Relaxed structures: Hf5ZnSb3

The amount of In in Hf5ZnSb3 was varied, by putting it in place of one Sb atom in cells of 36 and 18 atoms. In each cell the atoms and the lattice relaxed.

Hf5ZnSb3 (P63/mcm), relaxed in r2SCAN (our DFT code):
{"group": "P6_3/mcm", "cell": {"a": 8.564, "c": 5.74}, "sites": [["Hf", "4d", "1/3", "2/3", 0], ["Hf", "6g", 0, 0.2681, 0.25], ["Sb", "6g", 0, 0.3863, 0.75], ["Zn", "2b", 0, 0, 0]]}

Hf5ZnSb3 (P63/mcm), relaxed in PBEsol (our DFT code):
{"group": "P6_3/mcm", "cell": {"a": 8.495, "c": 5.703}, "sites": [["Hf", "4d", "1/3", "2/3", 0], ["Hf", "6g", 0, 0.2691, 0.25], ["Sb", "6g", 0, 0.3857, 0.75], ["Zn", "2b", 0, 0, 0]]}

Hf5ZnSb3 (P63/mcm), relaxed in N12 (VASP):
{"group": "P6_3/mcm", "cell": {"a": 8.454, "c": 5.674}, "sites": [["Hf", "4d", "1/3", "2/3", 0], ["Hf", "6g", 0, 0.2693, 0.25], ["Sb", "6g", 0, 0.3861, 0.75], ["Zn", "2b", 0, 0, 0]]}

Hf5ZnSb3 (P63/mcm), relaxed in r2SCAN+SOC (our DFT code):
{"group": "P6_3/mcm", "cell": {"a": 8.554, "c": 5.741}, "sites": [["Hf", "4d", "1/3", "2/3", 0], ["Hf", "6g", 0, 0.2682, 0.25], ["Sb", "6g", 0, 0.3862, 0.75], ["Zn", "2b", 0, 0, 0]]}

Hf5ZnSb3 (P63/mcm), relaxed in HSE06 (our DFT code):
{"group": "P6_3/mcm", "cell": {"a": 8.564, "c": 5.747}, "sites": [["Hf", "4d", "1/3", "2/3", 0], ["Hf", "6g", 0, 0.2694, 0.25], ["Sb", "6g", 0, 0.386, 0.75], ["Zn", "2b", 0, 0, 0]]}

In substituting for Sb in Hf5ZnSb3 (P63/mcm), 8.33% In, relaxed in r2SCAN (our DFT code):
{"group": "Amm2", "cell": {"a": 11.501, "b": 14.842, "c": 8.557}, "sites": [["Hf", "2a", 0, 0, 0.2691], ["Hf", "2b", 0.5, 0, 0.2684], ["Hf", "4c", 0.2465, 0, 0.7343], ["Hf", "4d", 0, 0.1342, 0.8652], ["Hf", "4e", 0.5, 0.1353, 0.8653], ["Hf", "8f", 0.1249, 0.1666, 0.4996], ["Hf", "8f", 0.2494, 0.1332, 0.1337], ["Hf", "8f", 0.3753, 0.1677, 0.4997], ["In", "2b", 0.5, 0, 0.6174], ["Sb", "2a", 0, 0, 0.6127], ["Sb", "4c", 0.2535, 0, 0.3892], ["Sb", "4d", 0, 0.1932, 0.1926], ["Sb", "4e", 0.5, 0.1922, 0.1925], ["Sb", "8f", 0.2505, 0.1932, 0.8063], ["Zn", "4c", 0.123, 0, 0.0011], ["Zn", "4c", 0.3766, 0, 0.9974]]}

In substituting for Sb in Hf5ZnSb3 (P63/mcm), 8.33% In, relaxed in PBEsol (our DFT code):
{"group": "Amm2", "cell": {"a": 11.422, "b": 14.723, "c": 8.489}, "sites": [["Hf", "2a", 0, 0, 0.2704], ["Hf", "2b", 0.5, 0, 0.2695], ["Hf", "4c", 0.2467, 0, 0.7326], ["Hf", "4d", 0, 0.1348, 0.8648], ["Hf", "4e", 0.5, 0.1359, 0.8651], ["Hf", "8f", 0.1249, 0.1666, 0.4997], ["Hf", "8f", 0.2495, 0.134, 0.1342], ["Hf", "8f", 0.3753, 0.1676, 0.4997], ["In", "2b", 0.5, 0, 0.6183], ["Sb", "2a", 0, 0, 0.6137], ["Sb", "4c", 0.253, 0, 0.388], ["Sb", "4d", 0, 0.1929, 0.1924], ["Sb", "4e", 0.5, 0.192, 0.1924], ["Sb", "8f", 0.2504, 0.1929, 0.8066], ["Zn", "4c", 0.1232, 0, 0.001], ["Zn", "4c", 0.3764, 0, 0.9974]]}

In substituting for Sb in Hf5ZnSb3 (P63/mcm), 8.33% In, relaxed in N12 (VASP):
{"group": "Amm2", "cell": {"a": 11.366, "b": 14.66, "c": 8.453}, "sites": [["Hf", "2a", 0, 0, 0.2702], ["Hf", "2b", 0.5, 0, 0.2684], ["Hf", "4c", 0.2457, 0, 0.7321], ["Hf", "4d", 0, 0.1346, 0.8646], ["Hf", "4e", 0.5, 0.1365, 0.8669], ["Hf", "8f", 0.1249, 0.1667, 0.4995], ["Hf", "8f", 0.2494, 0.1341, 0.1344], ["Hf", "8f", 0.375, 0.168, 0.4996], ["In", "2b", 0.5, 0, 0.6192], ["Sb", "2a", 0, 0, 0.6125], ["Sb", "4c", 0.2533, 0, 0.3882], ["Sb", "4d", 0, 0.1931, 0.1925], ["Sb", "4e", 0.5, 0.1924, 0.1932], ["Sb", "8f", 0.2505, 0.1929, 0.8063], ["Zn", "4c", 0.1234, 0, 0.0011], ["Zn", "4c", 0.3758, 0, 0.9969]]}

In substituting for Sb in Hf5ZnSb3 (P63/mcm), 8.33% In, relaxed in HSE06 (our DFT code):
{"group": "Amm2", "cell": {"a": 11.513, "b": 14.848, "c": 8.56}, "sites": [["Hf", "2a", 0, 0, 0.2701], ["Hf", "2b", 0.5, 0, 0.2692], ["Hf", "4c", 0.2457, 0, 0.7328], ["Hf", "4d", 0, 0.1346, 0.8645], ["Hf", "4e", 0.5, 0.136, 0.8655], ["Hf", "8f", 0.1248, 0.1666, 0.4995], ["Hf", "8f", 0.2495, 0.134, 0.1344], ["Hf", "8f", 0.3752, 0.1679, 0.4997], ["In", "2b", 0.5, 0, 0.6182], ["Sb", "2a", 0, 0, 0.6125], ["Sb", "4c", 0.2533, 0, 0.3886], ["Sb", "4d", 0, 0.1931, 0.1925], ["Sb", "4e", 0.5, 0.1922, 0.1927], ["Sb", "8f", 0.2506, 0.193, 0.8064], ["Zn", "4c", 0.1232, 0, 0.0012], ["Zn", "4c", 0.376, 0, 0.9972]]}

In substituting for Sb in Hf5ZnSb3 (P63/mcm), 16.7% In, relaxed in r2SCAN (our DFT code):
18
Lattice="0 0 5.7584 8.5519 0 0 -4.276 7.4246 0" pbc="T T T"
Zn 8.54 0 0.037
Hf 4.271 2.487 0.006
Hf -0.005 4.938 0.006
Hf 2.308 0 1.44
In 5.276 0 1.44
Hf -1.156 2.011 1.44
Sb 1.643 2.857 1.44
Sb 5.919 4.568 1.44
Hf 3.12 5.414 1.44
Zn 8.54 0 2.842
Hf 4.271 2.487 2.874
Hf -0.005 4.938 2.874
Sb 3.341 0 4.319
Hf 6.293 0 4.319
Hf 1.139 1.973 4.319
Sb 6.892 2.868 4.319
Sb 2.616 4.556 4.319
Hf -3.136 5.451 4.319

In substituting for Sb in Hf5ZnSb3 (P63/mcm), 16.7% In, relaxed in PBEsol (our DFT code):
18
Lattice="0 0 5.7179 8.4846 0 0 -4.2423 7.3642 0" pbc="T T T"
Zn 8.472 0 0.034
Hf 4.238 2.465 0.005
Hf -0.004 4.899 0.005
Hf 2.3 0 1.429
In 5.243 0 1.429
Hf -1.147 2.005 1.429
Sb 1.63 2.831 1.429
Sb -2.612 4.534 1.429
Hf 3.096 5.36 1.429
Zn 8.472 0 2.825
Hf 4.238 2.465 2.854
Hf -0.004 4.899 2.854
Sb 3.301 0 4.288
Hf 6.227 0 4.288
Hf 1.133 1.969 4.288
Sb 6.839 2.84 4.288
Sb 2.597 4.524 4.288
Hf 5.375 5.395 4.288

In substituting for Sb in Hf5ZnSb3 (P63/mcm), 16.7% In, relaxed in N12 (VASP):
18
Lattice="0 0 5.691 8.453 0 0 -4.2265 7.3374 0" pbc="T T T"
Zn 8.438 0 0.028
Hf 4.219 2.462 0.002
Hf -0.007 4.876 0.002
Hf 2.284 0 1.423
In 5.226 0 1.423
Hf -1.131 2.004 1.423
Sb 1.628 2.826 1.423
Sb -2.598 4.511 1.423
Hf 3.095 5.333 1.423
Zn 8.438 0 2.818
Hf 4.219 2.462 2.843
Hf -0.007 4.876 2.843
Sb 3.289 0 4.268
Hf 6.198 0 4.268
Hf 1.13 1.964 4.268
Sb 6.81 2.829 4.268
Sb 2.584 4.508 4.268
Hf 5.357 5.373 4.268

In substituting for Sb in Hf5ZnSb3 (P63/mcm), 16.7% In, relaxed in r2SCAN+SOC (our DFT code):
18
Lattice="0 0 5.7586 8.543 0 0 -4.2715 7.4162 0" pbc="T T T"
Zn 8.53 0 0.037
Hf 4.266 2.484 0.005
Hf -0.005 4.932 0.005
Hf 2.305 0 1.44
In 5.271 0 1.44
Hf -1.154 2.01 1.44
Sb 1.641 2.853 1.44
Sb 5.913 4.563 1.44
Hf 3.118 5.406 1.44
Zn 8.53 0 2.843
Hf 4.266 2.484 2.874
Hf -0.005 4.932 2.874
Sb 3.337 0 4.319
Hf 6.285 0 4.319
Hf 1.139 1.972 4.319
Sb 6.885 2.864 4.319
Sb 2.613 4.552 4.319
Hf -3.133 5.444 4.319

In substituting for Sb in Hf5ZnSb3 (P63/mcm), 16.7% In, relaxed in HSE06 (our DFT code):
18
Lattice="0 0 5.7642 8.5597 0 0 -4.2798 7.4286 0" pbc="T T T"
Zn 8.548 0 0.033
Hf 4.273 2.491 0.005
Hf -0.007 4.938 0.005
Hf 2.319 0 1.441
In 5.284 0 1.441
Hf -1.159 2.021 1.441
Sb 1.643 2.858 1.441
Sb 5.923 4.57 1.441
Hf 3.121 5.407 1.441
Zn 8.548 0 2.849
Hf 4.273 2.491 2.877
Hf -0.007 4.938 2.877
Sb 3.339 0 4.323
Hf 6.285 0 4.323
Hf 1.148 1.986 4.323
Sb 6.899 2.866 4.323
Sb 2.619 4.563 4.323
Hf -3.132 5.443 4.323
